Cd2Zn3Se4Te (Imm2)

The starting structure is that of Zn5Se4Te (I-4m2), with 2/5 of the Zn replaced by Cd in one ordered arrangement.

We optimised the atoms and lattice with plane-wave PBE in VASP, keeping the symmetry. We then ran LAK (VASP) on the result. For comparison we relaxed it with the machine-learned potential PET-MAD-S 1.6.

Computing times, on virtual CPUs of a shared server
Method | k-points | One run
PBE (VASP) | 6×6×6 | 3.1 min on 2 CPUs
LAK (VASP) | 6×6×6 | 17 min on 6 CPUs
PET-MAD-S 1.6 | n/a | under 1 s on 1 CPU
One run is the wall time to compute the 10-atom cell from scratch, at fixed geometry with those k-points, plus any analysis of its bands, orbitals and charges, which differs between methods.

Spin-orbit coupling is left out of the properties listed below, though the crystal holds Te.

Property | PBE | PET-MAD-S 1.6 | LAK
Band gap (eV) | 0.47 | n/a | 1.25
Formation energy (eV/atom) | −0.607 | −0.758 | n/a
Volume per atom (Å³) | 27.13 | 26.18 | n/a
Bulk modulus (GPa) | 49 | 52 | n/a
Harmonic-mean electron mass (m_e) | 0.064 | n/a | n/a
Shear modulus (GPa) | 20 | 22 | n/a
Debye temperature from elasticity (K) | 215 | 224 | n/a
Highest TO phonon at Γ (cm⁻¹) | 209 | 219 | n/a

In PBE the gap is direct; the valence edge is mainly Te p and Se p; the conduction edge is mainly Zn s, Se s and Cd s. The force field Stillinger-Weber disagrees on the highest TO phonon at Γ, giving 323 cm⁻¹.

At 0 K, PBE finds no imaginary vibration at the zone centre.

The crystal is orthorhombic (Imm2). Its primitive cell in extended XYZ format, in Å:
10
Lattice="0 -4.2289 0 -4.2485 0 0 2.1242 -2.1144 -15.0991" pbc="T T T"
Zn -2.124 -2.114 -9.439
Zn 0 -4.229 -12.174
Zn -2.124 -2.114 -14.89
Se -2.124 -4.229 -10.817
Se 0 -2.114 -13.536
Se 0 -2.114 -1.144
Se -2.124 -4.229 -4.395
Cd 0 -4.229 -6.014
Cd -2.124 -2.114 -2.766
Te 0 -2.114 -7.869